Relaxed structures: ScIn3

Films of ScIn3 with (111) faces were cut to different thicknesses. Each has the bulk's composition, and bare surfaces. The in-plane lattice was held at the bulk's, and all atoms relaxed.

The (111) surface of ScIn3 (Pm-3m), 5.1 Å film, relaxed in PBEsol (Quantum ESPRESSO):
8
Lattice="6.2982 0 0 -3.1491 5.4544 0 0 0 15.5714" pbc="T T F"
In 1.501 0.867 6.371
In 4.797 0.867 6.371
In 3.149 3.721 6.371
Sc 0 3.636 6.883
Sc 3.149 1.818 8.688
In 0 1.733 9.201
In -1.648 4.588 9.201
In 1.648 4.588 9.201

The (111) surface of ScIn3 (Pm-3m), 7.7 Å film, relaxed in PBEsol (Quantum ESPRESSO):
12
Lattice="6.2982 0 0 -3.1491 5.4544 0 0 0 18.1427" pbc="T T F"
In 1.567 0.905 6.341
In 4.731 0.905 6.341
In 3.149 3.645 6.341
Sc 0 3.636 6.66
In 0 1.818 9.071
Sc 3.149 1.818 9.071
In -1.575 4.545 9.071
In 1.575 4.545 9.071
Sc 0 0 11.483
In -1.567 2.732 11.802
In 1.567 2.732 11.802
In 0 5.446 11.802

The (111) surface of ScIn3 (Pm-3m), 10.3 Å film, relaxed in PBEsol (Quantum ESPRESSO):
16
Lattice="6.2982 0 0 -3.1491 5.4544 0 0 0 20.7141" pbc="T T F"
In 1.584 0.915 6.292
In 4.714 0.915 6.292
In 3.149 3.625 6.292
Sc 0 3.636 6.62
In 0 1.799 9.012
In -1.591 4.555 9.012
In 1.591 4.555 9.012
Sc 3.149 1.818 9.195
Sc 0 0 11.519
In 3.149 0.019 11.702
In 1.591 2.718 11.702
In 4.707 2.718 11.702
Sc 0 3.636 14.095
In 1.565 0.904 14.422
In 4.733 0.904 14.422
In 3.149 3.647 14.422

The (111) surface of ScIn3 (Pm-3m), 12.9 Å film, relaxed in PBEsol (Quantum ESPRESSO):
20
Lattice="6.2982 0 0 -3.1491 5.4544 0 0 0 23.2855" pbc="T T F"
In 1.574 0.909 6.296
In 4.725 0.909 6.296
In 3.149 3.637 6.296
Sc 0 3.636 6.665
In 0 1.78 9.02
In -1.608 4.564 9.02
In 1.608 4.564 9.02
Sc 3.149 1.818 9.153
Sc 0 0 11.643
In 3.149 0 11.643
In -1.575 2.727 11.643
In 1.575 2.727 11.643
Sc 0 3.636 14.132
In 1.541 0.89 14.265
In 4.757 0.89 14.265
In 3.149 3.674 14.265
Sc 3.149 1.818 16.62
In 0 1.817 16.989
In -1.576 4.546 16.989
In 1.576 4.546 16.989
